Crystal record: Tl6Si5 (R-3c)

This crystal was built from Al6Ge5 (R-3c) by replacing Ge by Si, then replacing Al by Tl.

Method
We optimised the atoms and lattice with plane-wave r2SCAN in our DFT code, keeping the symmetry. We then ran HLE17 (VASP) on the result. For comparison we relaxed it with PBEsol (our DFT code) and the machine-learned potential PET-MAD-S 1.6.

Computing times, on virtual CPUs of a shared Intel Xeon server
Method | k-points | One run
r2SCAN (our DFT code) | 4×4×4 | 75 s on 2 CPUs
PBEsol (our DFT code) | 4×4×4 | 62 s on 1 CPU
r2SCAN+D3(BJ)-ATM (our DFT code) | 4×4×4 | 58 s on 2 CPUs
HLE17 (VASP) | 4×4×4 | not given
HSE06 (our DFT code) | 4×4×4 | 83 s on 8 CPUs
PET-MAD-S 1.6 | n/a | under 1 s on 1 CPU
One run is the wall time to compute the 22-atom cell from scratch, at fixed geometry with those k-points, plus any analysis of its bands, orbitals and charges, which differs between methods.

HLE17 is the meta-GGA TPSS with its exchange raised by a quarter and its correlation halved, for band gaps. The density of states is a broadened average over interpolated bands, and can be 20% or more from the value at the Fermi level itself.

Structure
The crystal is trigonal, R-3c (No. 167, hexagonal axes), with a = 12.596 Å, c = 12.390 Å. Its sites are Tl 36f (0.2299, 0.0683, 0.0922); Si 12c (0, 0, 0.1565), 18e (0, 0.3516, 1/4).

Stability
At 0 K, r2SCAN finds no imaginary vibration at the zone centre. In r2SCAN it is unstable against its elements.

Properties
Property | r2SCAN | PBEsol | PET-MAD-S 1.6 | HLE17
Formation energy (eV/atom) | 0.521 | 0.475 | 0.544 | n/a
Volume per atom (Å³) | 25.80 | 25.14 | 25.94 | n/a
Bulk modulus (GPa) | n/a | 49 | 46 | n/a
Density of states within 0.4 eV of E_F (states/eV per atom) | 0.25 | 0.30 | n/a | 0.32
Shear modulus (GPa) | n/a | 19 | 16 | n/a
Debye temperature from elasticity (K) | n/a | 174 | 159 | n/a
Highest phonon at Γ (cm⁻¹) | 421 | 409 | 413 | n/a

It has no band gap in r2SCAN, and the states at the Fermi level are mainly Si p and Tl p.